Relaxed structures: Cs4Fe4TeI15

A second Te atom was put on I sites at different distances from the first, in Te-doped CsFeI4. All runs used one cell of 24 atoms, in which the atoms and the lattice relaxed.

Cs4Fe4TeI15 (P1), spin-polarized, not the ground state, relaxed in PBEsol:
24
Lattice="-7.2522 0.058 0.0024 2.422 0.0403 -7.7539 0.1457 -18.0104 0.1468" pbc="T T T"
I -3.045 -9.715 -7.204
I -2.852 -17.054 -7.012
I -0.585 -4.528 -6.554
Fe 0.614 -6.692 -6.17
Cs 0.712 -11.329 -6.125
I 0.832 -15.221 -6.022
I -4.245 -6.151 -5.467
Fe -3.959 -15.472 -5.369
Te -2.811 -13.282 -5.449
Cs -4.22 -2.201 -5.295
I -0.512 -8.061 -4.375
I -0.558 -0.939 -4.391
I -4.083 -10.334 -3.309
I -3.874 -16.574 -3.071
I -1.805 -4.461 -2.686
I -0.577 -11.891 -2.244
Fe -0.62 -2.296 -2.247
Cs -0.257 -15.759 -2.104
Cs -5.353 -6.565 -1.61
Fe -5.482 -11.292 -1.46
I -5.487 -2.691 -1.497
I -1.794 -8.063 -0.57
I -4.441 -13.414 -0.538
I -1.814 -0.96 -0.488

Cs2Fe2TeI7 (P1), close pair, spin-polarized, not the ground state, relaxed in PBEsol:
24
Lattice="-7.2732 0.1083 0.0101 2.4369 -0.0359 -7.7188 0.2664 -18.1453 0.0031" pbc="T T T"
I -2.728 -17.332 -7.213
I -3.011 -9.769 -7.117
I -0.472 -4.593 -6.536
I 0.988 -15.434 -6.247
Fe 0.699 -6.777 -6.168
Cs 0.744 -11.436 -6.14
Te -2.664 -13.444 -5.695
Fe -3.836 -15.715 -5.634
I -4.168 -6.214 -5.482
Cs -4.267 -2.3 -5.303
I -0.434 -8.127 -4.365
I -0.534 -0.934 -4.405
I -3.721 -16.62 -3.271
I -4.114 -10.405 -3.244
I -1.889 -4.439 -2.743
Cs -0.074 -15.804 -2.276
Fe -0.648 -2.31 -2.278
I -0.552 -11.976 -2.159
Cs -5.277 -6.622 -1.625
I -5.559 -2.748 -1.498
Fe -5.455 -11.348 -1.34
Te -4.297 -13.509 -0.594
I -1.742 -8.075 -0.598
I -1.828 -0.942 -0.537

Cs2Fe2TeI7 (P1), middle pair, spin-polarized, not the ground state, relaxed in PBEsol:
24
Lattice="-7.1728 0.0236 -0.004 2.3867 0.2044 -7.7726 0.0674 -18.1667 0.5077" pbc="T T T"
I -2.879 -16.792 -6.373
Cs 0.285 -11.169 -6.395
I -0.494 -4.368 -6.395
Fe 0.668 -6.575 -6.137
I -4.093 -6.125 -5.464
Cs -4.155 -2.128 -5.285
I 0.734 -14.881 -5.247
Fe -4.083 -15.505 -4.565
Te -2.81 -13.392 -4.56
I -0.402 -8.016 -4.354
I -0.586 -0.807 -4.216
Te -4.135 -11.109 -3.709
I -4.09 -17.069 -2.574
I -1.727 -4.38 -2.543
I -0.679 -12.077 -2.205
Fe -0.6 -2.182 -2.088
Fe -5.404 -11.681 -1.637
Cs -5.344 -6.367 -1.542
Cs -0.494 -15.822 -1.443
I -5.368 -2.541 -1.365
I -4.356 -13.735 -0.616
I -1.798 -7.987 -0.588
I -1.785 -0.905 -0.272
I -5.414 -9.858 0.119

Cs2Fe2TeI7 (P1), far pair, spin-polarized, not the ground state, relaxed in PBEsol:
24
Lattice="-7.2788 0.0001 -0.1794 2.2476 0.4498 -7.9085 0.0037 -17.5466 1.1006" pbc="T T T"
I -1.298 -3.963 -7.01
I -3.227 -8.923 -6.726
I -2.98 -16.192 -6.391
Fe -0.123 -6.034 -6.146
Cs -4.316 -1.754 -5.77
Cs 0.526 -10.553 -5.392
I -5.152 -5.47 -5.27
I 0.663 -14.481 -5.06
Te -3.068 -12.414 -4.878
Fe -4.122 -14.675 -4.701
I -0.676 -0.918 -4.579
Te -1.651 -7.102 -4.511
I -4.096 -10.282 -2.666
I -1.545 -4.624 -2.649
I -3.886 -15.888 -2.46
Fe -0.474 -2.315 -2.472
I -5.325 -2.548 -2.019
Cs -5.578 -6.502 -1.528
I -0.491 -11.649 -1.23
Cs -0.261 -15.457 -1.119
Fe -5.414 -11.122 -0.681
I -1.719 -1.147 -0.633
I -1.89 -8.009 -0.213
I -4.227 -13.14 0.257

CsFeI4 (P1), spin-polarized, relaxed in PBEsol:
24
Lattice="-7.1577 0.0076 0.0537 2.4415 -0.0051 -7.837 0.017 -18.0636 -0.003" pbc="T T T"
I -2.911 -17.116 -7.254
I -2.917 -9.989 -7.24
I -0.526 -4.548 -6.623
I 0.686 -15.331 -6.261
Cs 0.654 -11.426 -6.254
Fe 0.624 -6.742 -6.228
Fe -4.084 -15.771 -5.48
I -4.141 -6.301 -5.455
Cs -4.148 -2.394 -5.449
I -2.923 -13.584 -5.076
I -0.553 -8.081 -4.452
I -0.57 -0.954 -4.461
I -4.12 -17.108 -3.328
I -4.159 -9.98 -3.334
I -1.766 -4.478 -2.708
Cs -0.54 -15.667 -2.34
I -0.569 -11.759 -2.326
Fe -0.604 -2.29 -2.308
Fe -5.334 -11.319 -1.556
Cs -5.365 -6.634 -1.531
I -5.373 -2.729 -1.53
I -4.183 -13.513 -1.166
I -1.792 -8.073 -0.544
I -1.776 -0.945 -0.534
